Relaxed structures: CaCO3

Biaxial strain was applied to CaCO3 in the (0001) plane. Positive strain is tensile. The atoms and the rest of the lattice relaxed, so that the only stress is the imposed one.

CaCO3 (R-3c), relaxed in r2SCAN+D4 (VASP):
{"group": "R-3c", "cell": {"a": 5.013, "c": 16.87}, "sites": [["C", "6a", 0, 0, 0.25], ["Ca", "6b", 0, 0, 0], ["O", "18e", 0, 0.2575, 0.25]]}

CaCO3 (R-3c), -0.8% biaxial strain in the (0001) plane, relaxed in r2SCAN (VASP):
{"group": "R-3c", "cell": {"a": 4.981, "c": 17.148}, "sites": [["C", "6a", 0, 0, 0.25], ["Ca", "6b", 0, 0, 0], ["O", "18e", 0, 0.2591, 0.75]]}

CaCO3 (R-3c), -0.8% biaxial strain in the (0001) plane, relaxed in r2SCAN+D4 (VASP):
{"group": "R-3c", "cell": {"a": 4.973, "c": 17.062}, "sites": [["C", "6a", 0, 0, 0.25], ["Ca", "6b", 0, 0, 0], ["O", "18e", 0, 0.2594, 0.25]]}

CaCO3 (R-3c), +0.8% biaxial strain in the (0001) plane, relaxed in r2SCAN (VASP):
{"group": "R-3c", "cell": {"a": 5.061, "c": 16.772}, "sites": [["C", "6a", 0, 0, 0.25], ["Ca", "6b", 0, 0, 0], ["O", "18e", 0, 0.2553, 0.75]]}

CaCO3 (R-3c), +0.8% biaxial strain in the (0001) plane, relaxed in r2SCAN+D4 (VASP):
{"group": "R-3c", "cell": {"a": 5.053, "c": 16.683}, "sites": [["C", "6a", 0, 0, 0.25], ["Ca", "6b", 0, 0, 0], ["O", "18e", 0, 0.2556, 0.75]]}

CaCO3 (R-3c), +1.6% biaxial strain in the (0001) plane, relaxed in r2SCAN (VASP):
{"group": "R-3c", "cell": {"a": 5.102, "c": 16.587}, "sites": [["C", "6a", 0, 0, 0.25], ["Ca", "6b", 0, 0, 0], ["O", "18e", 0, 0.2535, 0.75]]}

CaCO3 (R-3c), +1.6% biaxial strain in the (0001) plane, relaxed in r2SCAN+D4 (VASP):
{"group": "R-3c", "cell": {"a": 5.093, "c": 16.501}, "sites": [["C", "6a", 0, 0, 0.25], ["Ca", "6b", 0, 0, 0], ["O", "18e", 0, 0.2538, 0.75]]}

CaCO3 (R-3c), +1.6% biaxial strain in the (0001) plane, other dimensions held, relaxed in r2SCAN (VASP):
{"group": "R-3c", "cell": {"a": 5.102, "c": 16.958}, "sites": [["C", "6a", 0, 0, 0.25], ["Ca", "6b", 0, 0, 0], ["O", "18e", 0, 0.2537, 0.75]]}

CaCO3 (R-3c), +1.6% biaxial strain in the (0001) plane, other dimensions held, relaxed in r2SCAN+D4 (VASP):
{"group": "R-3c", "cell": {"a": 5.093, "c": 16.87}, "sites": [["C", "6a", 0, 0, 0.25], ["Ca", "6b", 0, 0, 0], ["O", "18e", 0, 0.254, 0.75]]}
